Relaxed structures: TiSbSe4

Sheets with different numbers of (100) layers were taken from layered TiSbSe4, stacked as in the bulk. Indices refer to the conventional cell of the ordered crystal (C2/m). Each sheet stands free in vacuum, and its atoms and in-plane lattice relaxed.

TiSbSe4 (C2/m), relaxed in rVV10 (our DFT code):
{"group": "C2/m", "cell": {"a": 13.543, "b": 3.781, "c": 6.816, "beta": 120.1}, "sites": [["Sb", "2d", 0, 0.5, 0.5], ["Se", "4i", 0.1278, 0.5, 0.2778], ["Se", "4i", 0.1355, 0, 0.8318], ["Ti", "2a", 0, 0, 0]]}

TiSbSe4 (C2/m), relaxed in LDA (CP2K):
{"group": "C2/m", "cell": {"a": 13.065, "b": 3.659, "c": 6.63, "beta": 120.29}, "sites": [["Sb", "2d", 0, 0.5, 0.5], ["Se", "4i", 0.1302, 0.5, 0.2806], ["Se", "4i", 0.1386, 0, 0.835], ["Ti", "2a", 0, 0, 0]]}

A sheet of TiSbSe4 (C2/m), 1 layer, relaxed in r2SCAN+D3(BJ) (our DFT code):
6
Lattice="6.5792 0 0 0 3.6932 0 0 0 16.1749" pbc="T T F"
Se 2.034 0 6.523
Se 5.558 1.847 6.593
Ti 0 0 8.087
Sb 3.29 1.847 8.087
Se 1.021 1.847 9.582
Se 4.545 0 9.652

A sheet of TiSbSe4 (C2/m), 1 layer, relaxed in rVV10 (our DFT code):
6
Lattice="6.7375 0 0 0 3.7147 0 0 0 16.1749" pbc="T T F"
Se 2.029 0 6.479
Se 5.71 1.857 6.554
Ti 0 0 8.087
Sb 3.369 1.857 8.087
Se 1.028 1.857 9.621
Se 4.709 0 9.696

A sheet of TiSbSe4 (C2/m), 1 layer, relaxed in LDA (CP2K):
6
Lattice="6.5555 0 0 0 3.5895 0 0 0 16.1749" pbc="T T F"
Se 1.972 0 6.514
Se 5.549 1.795 6.583
Ti 0 0 8.087
Sb 3.278 1.795 8.087
Se 1.006 1.795 9.592
Se 4.584 0 9.661

A sheet of TiSbSe4 (C2/m), 2 layers, relaxed in r2SCAN+D3(BJ) (our DFT code):
12
Lattice="6.5898 0 0 0 3.6887 0 0 0 22.033" pbc="T T F"
Se 2.001 0 6.409
Se 5.57 1.844 6.492
Sb 3.281 1.844 7.934
Ti 6.564 0 8.031
Se 4.516 0 9.54
Se 1.025 1.844 9.476
Se 5.38 1.844 12.493
Se 2.282 0 12.557
Ti 3.332 1.844 14.002
Sb 0.026 0 14.099
Se 4.326 0 15.541
Se 1.306 1.844 15.624

A sheet of TiSbSe4 (C2/m), 2 layers, relaxed in rVV10 (our DFT code):
12
Lattice="6.7369 0 0 0 3.7378 0 0 0 22.033" pbc="T T F"
Se 1.996 0 6.385
Se 5.742 1.869 6.484
Sb 3.369 1.869 7.907
Ti 6.714 0 8.097
Se 1.051 1.869 9.535
Se 4.652 0 9.596
Se 5.466 1.869 12.437
Se 2.329 0 12.498
Ti 3.403 1.869 13.936
Sb 0.012 0 14.126
Se 4.376 0 15.549
Se 1.385 1.869 15.648

A sheet of TiSbSe4 (C2/m), 2 layers, relaxed in LDA (CP2K):
12
Lattice="6.5565 0 0 0 3.6172 0 0 0 22.033" pbc="T T F"
Se 1.94 0 6.539
Se 5.583 1.809 6.629
Sb 3.278 1.809 8.041
Ti 6.541 0 8.194
Se 1.028 1.809 9.623
Se 4.529 0 9.683
Se 2.262 0 12.41
Se 5.317 1.809 12.35
Ti 3.305 1.809 13.839
Sb 0.012 0 13.992
Se 4.264 0 15.404
Se 1.35 1.809 15.494

A sheet of TiSbSe4 (C2/m), 3 layers, relaxed in r2SCAN+D3(BJ) (our DFT code):
18
Lattice="6.5912 0 0 0 3.6877 0 0 0 27.891" pbc="T T F"
Se 2.018 0 6.293
Se 5.592 1.844 6.378
Sb 3.301 1.844 7.815
Ti 6.583 0 7.921
Se 4.532 0 9.423
Se 1.046 1.844 9.362
Se 5.347 1.844 12.379
Se 2.286 0 12.456
Sb 0.012 0 13.946
Ti 3.308 1.844 13.946
Se 4.329 0 15.435
Se 1.268 1.844 15.512
Se 2.083 0 18.469
Se 5.57 1.844 18.529
Ti 0.032 0 19.97
Sb 3.314 1.844 20.076
Se 1.023 1.844 21.513
Se 4.597 0 21.598

A sheet of TiSbSe4 (C2/m), 3 layers, relaxed in rVV10 (our DFT code):
18
Lattice="6.753 0 0 0 3.7373 0 0 0 27.891" pbc="T T F"
Se 1.983 0 6.313
Se 5.748 1.869 6.416
Sb 3.365 1.869 7.831
Ti 6.722 0 8.029
Se 4.65 0 9.518
Se 1.045 1.869 9.466
Se 5.439 1.869 12.338
Se 2.363 0 12.425
Sb 0.012 0 13.946
Ti 3.389 1.869 13.946
Se 4.415 0 15.466
Se 1.339 1.869 15.553
Se 2.128 0 18.373
Se 5.733 1.869 18.425
Ti 0.056 0 19.862
Sb 3.412 1.869 20.06
Se 1.03 1.869 21.475
Se 4.794 0 21.578

A sheet of TiSbSe4 (C2/m), 3 layers, relaxed in LDA (CP2K):
18
Lattice="6.5761 0 0 0 3.6191 0 0 0 27.891" pbc="T T F"
Se 1.949 0 6.6
Se 5.611 1.81 6.695
Sb 3.294 1.81 8.097
Ti 6.571 0 8.258
Se 4.55 0 9.739
Se 1.039 1.81 9.685
Se 5.295 1.81 12.366
Se 2.299 0 12.455
Sb 0.012 0 13.946
Ti 3.3 1.81 13.946
Se 4.301 0 15.436
Se 1.305 1.81 15.525
Se 2.05 0 18.152
Se 5.561 1.81 18.206
Ti 0.029 0 19.633
Sb 3.306 1.81 19.794
Se 0.989 1.81 21.196
Se 4.651 0 21.291
